Trigonal SrHfCl2 from first principles

This crystal was modelled from SrZrI2 (P-3m1; itself made from LaI by substitution) by replacing Zr by Hf, then replacing I by Cl.

How was it computed?
We optimised the atoms and lattice with plane-wave PBEsol in VASP, keeping the symmetry. For comparison we relaxed it with the machine-learned potential PET-MAD-S 1.6.

Computing times, on virtual CPUs of a shared server
Method | k-points | One run
PBEsol (VASP) | 14×14×5 | 77 s on 1 CPU
PET-MAD-S 1.6 | n/a | under 1 s on 1 CPU
One run is the wall time to compute the 4-atom cell from scratch, at fixed geometry with those k-points, plus any analysis of its bands, orbitals and charges, which differs between methods.

A machine-learned potential finds that this structure, once disturbed, distorts and gains at least 262 meV per atom.

Where are the atoms?
data_SrHfCl2
_symmetry_space_group_name_H-M 'P-3m1'
_symmetry_Int_Tables_number 164
_cell_length_a 3.333
_cell_length_b 3.333
_cell_length_c 8.525
_cell_angle_alpha 90
_cell_angle_beta 90
_cell_angle_gamma 120
loop_
_atom_site_label
_atom_site_fract_x
_atom_site_fract_y
_atom_site_fract_z
Sr1 0 0 0.5
Hf1 0 0 0
Cl1 0.3333 0.6667 0.2211

What does the calculation predict?
Method | Formation energy (eV/atom) | Volume per atom (Å³) | Bulk modulus (GPa)
PBEsol | −0.961 | 20.50 | n/a
PET-MAD-S 1.6 | −0.999 | 21.39 | 45

It has no band gap in PBEsol.

What is known of its stability?
At 0 K, PET-MAD-S 1.6 finds it unstable, with imaginary vibration in a supercell of 64 atoms (down to 65i cm⁻¹).